Relaxed structures: GeSiC3

In GeSiC3, one Si atom in 8 was replaced by Al or P. All runs used one cell of 40 atoms, in which the atoms and the lattice relaxed.

GeSiC3 (R-3m), relaxed in r2SCAN (VASP):
{"group": "R-3m", "cell": {"a": 3.067, "c": 37.996}, "sites": [["C", "6c", 0, 0, 0.1741], ["C", "6c", 0, 0, 0.214], ["C", "6c", 0, 0, 0.3813], ["Ge", "6c", 0, 0, 0.4335], ["Si", "6c", 0, 0, 0.0314]]}

GeSiC3 (R-3m), relaxed in PBEsol (GPAW):
{"group": "R-3m", "cell": {"a": 3.065, "c": 38.083}, "sites": [["C", "6c", 0, 0, 0.174], ["C", "6c", 0, 0, 0.2135], ["C", "6c", 0, 0, 0.3814], ["Ge", "6c", 0, 0, 0.4335], ["Si", "6c", 0, 0, 0.0313]]}

Al substituting for Si in GeSiC3 (R-3m), 1 in 8, relaxed in r2SCAN (VASP):
{"group": "R3m", "cell": {"a": 6.141, "c": 38.192}, "sites": [["Al", "3a", 0, 0, 0.0314], ["C", "3a", 0, 0, 0.1739], ["C", "3a", 0, 0, 0.2129], ["C", "3a", 0, 0, 0.3813], ["C", "3a", 0, 0, 0.6187], ["C", "3a", 0, 0, 0.7872], ["C", "3a", 0, 0, 0.8259], ["C", "9b", 0.0002, 0.5001, 0.8254], ["C", "9b", 0.0004, 0.5002, 0.1744], ["C", "9b", 0.0005, 0.5002, 0.2135], ["C", "9b", 0.0098, 0.5049, 0.3823], ["C", "9b", 0.1667, 0.3334, 0.1197], ["C", "9b", 0.1675, 0.335, 0.9511], ["Ge", "3a", 0, 0, 0.4328], ["Ge", "3a", 0, 0, 0.5671], ["Ge", "9b", 0.002, 0.501, 0.4328], ["Ge", "9b", 0.1674, 0.3349, 0.9], ["Si", "3a", 0, 0, 0.9681], ["Si", "9b", 0.0011, 0.5006, 0.9688], ["Si", "9b", 0.1687, 0.3373, 0.3656]]}

Al substituting for Si in GeSiC3 (R-3m), 1 in 8, relaxed in PBEsol (GPAW):
{"group": "R3m", "cell": {"a": 6.135, "c": 38.29}, "sites": [["Al", "3a", 0, 0, 0.9688], ["C", "3a", 0, 0, 0.1739], ["C", "3a", 0, 0, 0.2124], ["C", "3a", 0, 0, 0.3814], ["C", "3a", 0, 0, 0.6186], ["C", "3a", 0, 0, 0.7875], ["C", "3a", 0, 0, 0.8263], ["C", "9b", 0.0001, 0.5, 0.2132], ["C", "9b", 0.0017, 0.5008, 0.3823], ["C", "9b", 0.1667, 0.3334, 0.5078], ["C", "9b", 0.1669, 0.3338, 0.1591], ["C", "9b", 0.167, 0.3339, 0.1202], ["C", "9b", 0.1715, 0.343, 0.951], ["Ge", "3a", 0, 0, 0.4329], ["Ge", "3a", 0, 0, 0.5672], ["Ge", "9b", 0.0016, 0.5008, 0.4334], ["Ge", "9b", 0.1676, 0.3353, 0.9005], ["Si", "3a", 0, 0, 0.032], ["Si", "9b", 0.0038, 0.5019, 0.9678], ["Si", "9b", 0.1673, 0.3346, 0.3644]]}

P substituting for Si in GeSiC3 (R-3m), 1 in 8, relaxed in r2SCAN (VASP):
{"group": "R3m", "cell": {"a": 6.109, "c": 38.066}, "sites": [["C", "3a", 0, 0, 0.1744], ["C", "3a", 0, 0, 0.2143], ["C", "3a", 0, 0, 0.3818], ["C", "3a", 0, 0, 0.6185], ["C", "3a", 0, 0, 0.7856], ["C", "3a", 0, 0, 0.8257], ["C", "9b", 0.0001, 0.5, 0.2139], ["C", "9b", 0.0005, 0.5003, 0.6189], ["C", "9b", 0.0015, 0.5007, 0.1741], ["C", "9b", 0.1669, 0.3338, 0.1197], ["C", "9b", 0.1674, 0.3348, 0.1595], ["C", "9b", 0.1704, 0.3407, 0.7145], ["Ge", "3a", 0, 0, 0.4337], ["Ge", "3a", 0, 0, 0.5665], ["Ge", "9b", 0.0009, 0.5005, 0.5666], ["Ge", "9b", 0.1677, 0.3354, 0.7672], ["P", "3a", 0, 0, 0.0311], ["Si", "3a", 0, 0, 0.9679], ["Si", "9b", 0.0043, 0.5022, 0.0306], ["Si", "9b", 0.167, 0.3341, 0.302]]}

P substituting for Si in GeSiC3 (R-3m), 1 in 8, relaxed in PBEsol (GPAW):
{"group": "R3m", "cell": {"a": 6.106, "c": 38.142}, "sites": [["C", "3a", 0, 0, 0.1743], ["C", "3a", 0, 0, 0.2139], ["C", "3a", 0, 0, 0.3819], ["C", "3a", 0, 0, 0.6183], ["C", "3a", 0, 0, 0.786], ["C", "3a", 0, 0, 0.8258], ["C", "9b", 0, 0.5, 0.2135], ["C", "9b", 0.0005, 0.5002, 0.6188], ["C", "9b", 0.0015, 0.5008, 0.174], ["C", "9b", 0.1669, 0.3338, 0.1201], ["C", "9b", 0.1674, 0.3349, 0.1596], ["C", "9b", 0.1705, 0.3409, 0.7146], ["Ge", "3a", 0, 0, 0.4337], ["Ge", "3a", 0, 0, 0.5665], ["Ge", "9b", 0.001, 0.5005, 0.5665], ["Ge", "9b", 0.1677, 0.3354, 0.7672], ["P", "3a", 0, 0, 0.031], ["Si", "3a", 0, 0, 0.968], ["Si", "9b", 0.0041, 0.5021, 0.0306], ["Si", "9b", 0.1671, 0.3341, 0.302]]}
